Relaxed structures: Li3HTeO4

One point defect at a time was put into Li3HTeO4: O vacancy (next to 1 H); Te vacancy; Li-on-Te antisite. The perfect cell has 36 atoms. Its lattice was held, and the atoms relaxed.

Li3HTeO4 (P21/m), relaxed in r2SCAN+D3(BJ):
{"group": "P2_1/m", "cell": {"a": 5.375, "b": 6.287, "c": 6.516, "beta": 113.61}, "sites": [["H", "2e", 0.0419, 0.75, 0.46], ["Li", "2e", 0.2195, 0.75, 0.1509], ["Li", "4f", 0.2466, 0.0167, 0.8428], ["O", "2e", 0.0187, 0.25, 0.7002], ["O", "2e", 0.0507, 0.75, 0.8132], ["O", "4f", 0.4035, 0.0255, 0.1741], ["Te", "2e", 0.328, 0.25, 0.3274]]}

Li3HTeO4 (P21/m), relaxed in rVV10:
{"group": "P2_1/m", "cell": {"a": 5.458, "b": 6.378, "c": 6.541, "beta": 113.44}, "sites": [["H", "2e", 0.041, 0.75, 0.4588], ["Li", "2e", 0.2155, 0.75, 0.1494], ["Li", "4f", 0.2475, 0.0162, 0.8423], ["O", "2e", 0.0234, 0.25, 0.703], ["O", "2e", 0.053, 0.75, 0.8109], ["O", "4f", 0.4048, 0.0227, 0.1769], ["Te", "2e", 0.3275, 0.25, 0.3308]]}

A neutral O vacancy (next to 1 H) in Li3HTeO4 (P21/m), 36-atom cell, relaxed in r2SCAN+D3(BJ):
35
Lattice="2.7497 0 5.9779 -5.3749 6.2871 -0.0146 -5.3749 -6.2871 -0.0146" pbc="T T T"
Li -4.574 1.572 0.846
Li -7.11 -3.255 0.934
Li -7.116 0.087 0.937
Li -1.736 0.112 0.949
Li -7.116 3.057 0.937
Li -4.593 -4.715 0.981
O -3.673 -0.15 1.037
O -3.673 3.293 1.037
O -3.647 -2.976 1.097
O -6.133 -1.569 1.131
O -9.022 -0.168 1.082
O -6.133 4.713 1.131
H -6.244 1.572 1.705
O -0.903 1.572 1.834
Te -4.466 -1.553 1.979
Te -4.466 4.696 1.979
H -1.015 1.572 2.789
H -1.642 -1.6 3.249
H -7.017 -1.544 3.234
Te -3.569 1.572 4.032
Te -3.477 -4.715 4.054
O -7.118 -1.551 4.19
O -1.743 -1.592 4.204
O -1.878 1.572 4.834
O -4.344 -3.304 4.921
O 1.031 0.16 4.936
O -1.89 -4.715 5.016
Li -0.888 -0.107 5.023
O -4.345 0.154 4.96
O -4.345 2.99 4.96
Li -0.888 3.25 5.023
Li -0.897 -3.061 5.071
Li -3.412 -1.579 5.085
Li -6.272 -0.083 5.056
Li -3.412 4.723 5.085

A neutral O vacancy (next to 1 H) in Li3HTeO4 (P21/m), 36-atom cell, relaxed in rVV10:
35
Lattice="2.8165 0 6.0204 -5.4581 6.3778 -0.0366 -5.4581 -6.3778 -0.0366" pbc="T T T"
Li -4.664 1.594 0.829
Li -7.225 -3.299 0.916
Li -7.229 0.087 0.911
Li -7.229 3.102 0.911
Li -4.681 -4.783 0.957
Li -1.767 0.11 0.953
O -3.699 -3.037 1.103
O -6.244 -1.59 1.126
O -9.157 -0.152 1.066
O -3.728 -0.133 1.05
O -3.728 3.322 1.05
O -6.244 4.779 1.126
H -6.363 1.594 1.645
O -0.929 1.594 1.825
Te -4.541 -1.579 1.993
Te -4.541 4.767 1.993
H -1.02 1.594 2.794
H -7.111 -1.57 3.231
H -1.653 -1.619 3.267
Te -3.499 -4.783 4.041
Te -3.59 1.594 4.018
O -7.19 -1.576 4.201
O -1.732 -1.613 4.237
O -1.866 1.594 4.841
O -4.387 -3.334 4.915
O -4.391 0.137 4.946
O -4.391 3.052 4.946
O -1.879 -4.783 5.022
Li -0.872 -0.105 5.047
O 1.071 0.145 4.952
Li -0.872 3.294 5.047
Li -0.883 -3.108 5.088
Li -3.424 -1.603 5.107
Li -6.341 -0.081 5.051
Li -3.424 4.792 5.107

A neutral Te vacancy in Li3HTeO4 (P21/m), 36-atom cell, spin-polarized, relaxed in r2SCAN+D3(BJ):
35
Lattice="2.7497 0 5.9779 -5.3749 6.2871 -0.0146 -5.3749 -6.2871 -0.0146" pbc="T T T"
Li -4.597 -4.564 0.727
O -3.609 -0.117 0.918
Li -4.588 1.647 0.939
Li -7.137 3.019 0.948
O -3.654 -2.906 1.028
O -9.007 -0.007 1.024
Li -7.053 0.186 1.002
O -0.804 -1.438 1.149
Li -7.091 -3.168 1.208
O -6.111 -1.493 1.239
Li -1.805 0.216 1.207
O -3.663 3.44 1.708
O -6.225 1.648 1.834
O -0.797 1.597 1.856
Te -4.391 -1.48 1.958
Te -4.543 5.016 1.967
H -0.497 1.468 2.76
H -6.459 1.639 2.777
H -1.845 -1.897 3.292
H -7.027 -1.43 3.251
O 0.705 -0.697 3.702
Te -3.595 1.515 4.073
O -7.095 -1.632 4.19
O -1.971 -1.574 4.185
Li -0.889 3.061 4.591
O -6.871 1.599 4.719
Li -0.989 -0.152 4.866
O -1.922 1.553 4.916
Li -3.437 4.631 4.9
Li -0.903 -2.934 5.003
Li -6.256 -0.148 4.979
O -4.364 0.132 5.047
O -4.34 2.958 4.982
Li -3.529 -1.644 5.181
O -4.589 -3.229 5.301

A neutral Te vacancy in Li3HTeO4 (P21/m), 36-atom cell, spin-polarized, relaxed in rVV10:
35
Lattice="2.8165 0 6.0204 -5.4581 6.3778 -0.0366 -5.4581 -6.3778 -0.0366" pbc="T T T"
Li -4.668 -4.641 0.707
O -3.662 -0.115 0.925
Li -4.683 1.638 0.919
O -3.709 -2.972 1.033
O -9.142 -0.014 0.976
Li -7.165 0.172 0.992
Li -7.254 3.042 0.959
Li -7.214 -3.213 1.108
O -6.22 -1.524 1.248
O -0.829 -1.476 1.178
Li -1.839 0.183 1.209
O -3.723 3.458 1.703
O -6.327 1.648 1.82
O -0.849 1.616 1.785
Te -4.463 -1.519 1.982
Te -4.605 5.077 1.971
H -0.617 1.559 2.727
H -6.535 1.646 2.783
H -7.115 -1.49 3.25
H -1.836 -1.886 3.283
O 0.749 -0.705 3.764
Te -3.621 1.557 4.068
O -7.187 -1.643 4.211
O -1.948 -1.601 4.202
O -6.893 1.627 4.707
Li -0.904 3.134 4.685
Li -0.972 -0.155 4.886
O -1.898 1.573 4.91
Li -3.46 4.701 4.936
Li -0.882 -2.979 5.026
Li -6.318 -0.144 4.962
O -4.394 0.123 5.042
O -4.37 3.015 5.023
O -4.638 -3.164 5.23
Li -3.516 -1.641 5.187

A neutral Li-on-Te antisite in Li3HTeO4 (P21/m), 36-atom cell, spin-polarized, relaxed in r2SCAN+D3(BJ):
36
Lattice="2.7497 0 5.9779 -5.3749 6.2871 -0.0146 -5.3749 -6.2871 -0.0146" pbc="T T T"
Li -4.738 -4.715 0.783
Li -7.071 -3.304 0.911
Li -7.111 0.106 0.909
Li -1.696 0.161 0.925
Li -7.111 3.038 0.909
O -3.622 -0.201 1.037
Li -4.59 1.572 0.961
O -3.622 3.344 1.037
O -3.673 -3.063 1.079
O -6.113 -1.588 1.067
O -9.048 -0.08 1.064
O -6.113 4.732 1.067
O -6.275 1.572 1.809
Te -4.461 -1.605 1.943
O -0.888 1.572 1.889
Te -4.461 4.749 1.943
H -6.518 1.572 2.742
H -0.892 1.572 2.849
H -7 -1.615 3.245
H -1.625 -1.529 3.259
Li -3.544 -4.715 3.567
Te -3.54 1.572 4.028
O -7.053 -1.651 4.204
O -1.678 -1.492 4.218
O -2.135 -4.715 4.79
O -4.177 -3.575 4.909
O -4.39 0.154 4.902
O 1.198 0.431 4.924
O -4.39 2.989 4.902
Li -0.971 -3.057 5.031
Li -6.346 -0.086 5.016
Li -0.84 -0.018 5.048
O -1.919 1.572 4.953
Li -0.84 3.162 5.048
Li -3.374 -1.596 5.053
Li -3.374 4.74 5.053

A neutral Li-on-Te antisite in Li3HTeO4 (P21/m), 36-atom cell, spin-polarized, relaxed in rVV10:
36
Lattice="2.8165 0 6.0204 -5.4581 6.3778 -0.0366 -5.4581 -6.3778 -0.0366" pbc="T T T"
Li -4.803 -4.783 0.772
Li -7.19 -3.34 0.876
Li -7.225 0.107 0.895
Li -1.732 0.151 0.912
Li -4.686 1.594 0.943
Li -7.225 3.082 0.895
O -9.183 -0.074 1.026
O -3.725 -3.115 1.062
O -6.225 -1.609 1.072
O -3.684 -0.181 1.054
O -3.684 3.37 1.054
O -6.225 4.798 1.072
O -6.389 1.594 1.785
O -0.924 1.594 1.852
Te -4.532 -1.637 1.958
Te -4.532 4.826 1.958
H -6.629 1.594 2.731
H -0.9 1.594 2.823
H -7.093 -1.636 3.237
H -1.635 -1.553 3.273
Li -3.574 -4.783 3.616
Te -3.555 1.594 4.009
O -7.128 -1.663 4.209
O -1.67 -1.526 4.245
O -2.12 -4.783 4.798
O -4.239 -3.564 4.884
O -4.422 0.14 4.894
O 1.219 0.375 4.92
O -4.422 3.049 4.894
Li -0.935 -3.097 5.048
Li -6.393 -0.092 5.012
O -1.899 1.594 4.955
Li -3.382 -1.61 5.085
Li -0.836 -0.027 5.075
Li -0.836 3.216 5.075
Li -3.382 4.799 5.085
